Relaxed structures: Si2TeS3

One point defect at a time was put into Si2TeS3: S-on-Te antisite; S vacancy (site 1 of 2). The perfect cell has 36 atoms. Its lattice was held, and the atoms relaxed.

A neutral S-on-Te antisite in Si2TeS3 (C2), 36-atom cell, relaxed in PBE (VASP):
36
Lattice="3.2825 -8.6208 -4.6567 3.2825 8.6208 -4.6567 5.7125 0 8.7515" pbc="T T T"
Te 4.87 -1.402 -5.856
Te 4.87 4.181 -5.856
S 8.197 -1.453 -3.79
S 4.487 7.119 -3.573
S 4.452 -4.299 -3.533
S 4.269 1.401 -3.364
Si 9.422 -0.03 -2.723
Si 3.296 -5.805 -2.487
Si 3.23 5.744 -2.448
Si 3.075 -0.064 -2.311
Te 7.727 -4.296 -1.48
Te 7.727 1.386 -1.48
S 4.715 -6.996 -1.376
S 4.63 4.528 -1.335
S 4.541 -1.236 -1.245
S 1.588 1.065 -1.199
Si 6.091 -5.767 -0.247
Si 6.032 -0.03 -0.238
Si 6.075 5.713 -0.249
Si 0.101 -0.064 -0.087
S 11.184 1.401 0.403
S 7.305 -7.181 0.846
S 7.256 -1.453 0.83
S 7.279 4.276 0.829
S 4.891 -4.344 0.867
S 4.866 1.44 0.851
Si 6.096 -2.908 1.945
Si 6.08 2.854 1.944
S 7.63 7.385 2.941
S 7.541 -4.092 3.031
S 7.456 1.625 3.072
Te 4.444 -1.456 3.176
Si 8.941 -2.877 4.144
Si 8.875 2.816 4.183
S 7.719 4.322 5.23
S 7.684 -1.501 5.269

A neutral S vacancy (site 1 of 2) in Si2TeS3 (C2), 36-atom cell, relaxed in PBE (VASP):
35
Lattice="3.2825 -8.6208 -4.6567 3.2825 8.6208 -4.6567 5.7125 0 8.7515" pbc="T T T"
Te 4.801 4.357 -5.77
Te 4.877 -1.89 -5.443
Si 3.143 -3.381 -4.297
S 8.188 -1.459 -3.875
S 4.404 1.286 -3.54
S 4.265 7.226 -3.384
Si 9.352 0.017 -2.806
Si 3.128 -5.422 -2.704
Si 3.242 -0.149 -2.387
Si 3.231 5.609 -2.347
S 4.718 -6.598 -1.771
Te 7.682 1.431 -1.553
Te 7.848 -4.231 -1.492
S 4.816 4.463 -1.433
S 4.685 -1.289 -1.255
Te 1.564 1.351 -1.217
Si 12.126 0.023 -0.482
Si 6.072 -5.633 -0.384
Si 6.139 5.717 -0.274
Si 6.13 -0.053 -0.221
S 10.963 1.561 0.515
S 7.199 -7.178 0.653
S 4.903 -4.262 0.808
S 4.933 1.419 0.843
S 7.341 4.299 0.831
S 7.358 -1.461 0.884
Si 6.136 2.859 1.919
Si 6.146 -2.912 1.966
S 7.524 1.611 3.012
S 7.458 7.454 3.021
S 7.414 -4.266 3.081
Te 4.518 -1.432 3.19
Si 8.944 2.764 4.153
S 7.76 4.195 5.284
S 7.777 -1.68 5.382
